Relaxed structures: Mn2Al3Si2

One point defect at a time was put into Mn2Al3Si2: Al vacancy (site 3 of 3); Al interstitial; Si interstitial. The perfect cell has 35 atoms. Its lattice was held, and the atoms relaxed.

Mn2Al3Si2 (Cm), spin-polarized, relaxed in r2SCAN:
{"group": "Cm", "cell": {"a": 8.225, "b": 2.987, "c": 8.227, "beta": 115.23}, "sites": [["Al", "2a", 0.0801, 0.5, 0.3009], ["Al", "2a", 0.2693, 0.5, 0.1283], ["Al", "2a", 0.4468, 0.5, 0.4998], ["Mn", "2a", 0.2155, 0.5, 0.644], ["Mn", "2a", 0.4996, 0.5, 0.9995], ["Si", "2a", 0.2428, 0, 0.8752], ["Si", "2a", 0.4687, 0, 0.7581]]}

A neutral Al vacancy (site 3 of 3) in Mn2Al3Si2 (Cm), 35-atom cell, spin-polarized, relaxed in r2SCAN:
34
Lattice="-8.2253 0 0.0013 3.5054 0 -7.443 4.1126 -7.4677 -0.0006" pbc="T T T"
Al 1.22 -6.011 -6.493
Al 5.273 -4.389 -6.453
Al 1.16 -3.079 -6.452
Al -2.892 -1.456 -6.493
Al 0.675 0 -6.176
Al -1.037 -5.972 -5.269
Al 3.075 -1.495 -5.269
Al 3.148 -4.725 -5.188
Al -0.964 -2.742 -5.187
Al 1.267 -6.022 -3.771
Al -2.751 -4.459 -3.76
Al 1.361 -3.009 -3.76
Al -2.845 -1.446 -3.77
Al 1.402 0 -3.7
Mn -1.081 -5.949 -2.677
Mn 3.01 -4.568 -2.652
Mn -1.103 -2.899 -2.652
Mn -5.194 -1.519 -2.676
Mn -1.061 0 -2.602
Si -3.463 -5.887 -1.794
Si 0.611 -4.484 -1.838
Si -3.502 -2.984 -1.837
Si 0.649 -1.581 -1.794
Si -3.533 0 -1.79
Si -5.757 0 -0.964
Si -1.643 -4.456 -0.945
Si -5.755 -3.012 -0.945
Si 2.387 -5.962 -0.788
Si -1.725 -1.506 -0.787
Mn 0.018 -5.916 -0.087
Mn -4.095 -1.551 -0.087
Mn 0.013 0 -0.104
Mn -4.106 -4.513 -0.006
Mn 0.006 -2.955 -0.007

A neutral Al vacancy (site 3 of 3) in Mn2Al3Si2 (Cm), 35-atom cell, spin-polarized, relaxed in PBEsol:
34
Lattice="-8.2327 0 0.0079 3.5145 0 -7.4485 4.1163 -7.4545 -0.0039" pbc="T T T"
Mn -4.675 0 -7.435
Al 1.242 -6.005 -6.48
Al 5.297 -4.401 -6.489
Al 1.181 -3.054 -6.485
Al -2.875 -1.449 -6.476
Al 0.631 0 -6.16
Al -1.015 -6.002 -5.263
Al 3.102 -1.453 -5.267
Al 3.168 -4.696 -5.193
Al -0.949 -2.758 -5.189
Al 1.32 -6.025 -3.765
Al -2.756 -4.467 -3.753
Al 1.36 -2.988 -3.757
Al -2.796 -1.429 -3.761
Al 1.331 0 -3.698
Mn -1.076 -5.954 -2.687
Mn 3.027 -4.525 -2.655
Mn -1.09 -2.93 -2.651
Mn -5.192 -1.5 -2.683
Mn -1.089 0 -2.585
Si 0.62 -4.475 -1.851
Si -3.517 -5.954 -1.798
Si -3.497 -2.98 -1.847
Si 0.599 -1.5 -1.802
Si -3.517 0 -1.806
Si -1.666 -4.468 -0.955
Si -5.783 -2.987 -0.951
Si -5.771 0 -0.951
Si 2.406 -6.023 -0.801
Si -1.71 -1.432 -0.797
Mn 0.009 -5.9 -0.098
Mn -4.107 -1.555 -0.094
Mn -4.111 -4.501 -0.021
Mn 0.006 -2.953 -0.025

A neutral Al interstitial in Mn2Al3Si2 (Cm), 35-atom cell, spin-polarized, relaxed in r2SCAN:
{"group": "C2/m", "cell": {"a": 8.225, "b": 14.935, "c": 8.227, "beta": 115.23}, "sites": [["Al", "4i", 0.0753, 0, 0.6819], ["Al", "4i", 0.2169, 0.5, 0.4714], ["Al", "8j", 0.0812, 0.2022, 0.6832], ["Al", "8j", 0.1015, 0.4028, 0.6912], ["Al", "8j", 0.2187, 0.3295, 0.4755], ["Mn", "4i", 0.1405, 0, 0.1739], ["Mn", "8j", 0.1427, 0.2026, 0.1796], ["Mn", "8j", 0.1431, 0.4014, 0.1809], ["Si", "4i", 0.1155, 0.5, 0.9452], ["Si", "8j", 0.1106, 0.1009, 0.9393], ["Si", "8j", 0.1134, 0.3009, 0.942]]}

A neutral Al interstitial in Mn2Al3Si2 (Cm), 35-atom cell, spin-polarized, relaxed in PBEsol:
{"group": "C2/m", "cell": {"a": 8.233, "b": 14.909, "c": 8.236, "beta": 115.31}, "sites": [["Al", "4i", 0.0741, 0.5, 0.181], ["Al", "4i", 0.217, 0, 0.9713], ["Al", "8j", 0.0803, 0.2987, 0.1828], ["Al", "8j", 0.1005, 0.0975, 0.1903], ["Al", "8j", 0.2216, 0.17, 0.9772], ["Mn", "4i", 0.1407, 0.5, 0.6743], ["Mn", "8j", 0.1429, 0.0986, 0.681], ["Mn", "8j", 0.1431, 0.2975, 0.6799], ["Si", "4i", 0.1153, 0, 0.4446], ["Si", "8j", 0.1109, 0.3992, 0.4395], ["Si", "8j", 0.1132, 0.1992, 0.4416]]}
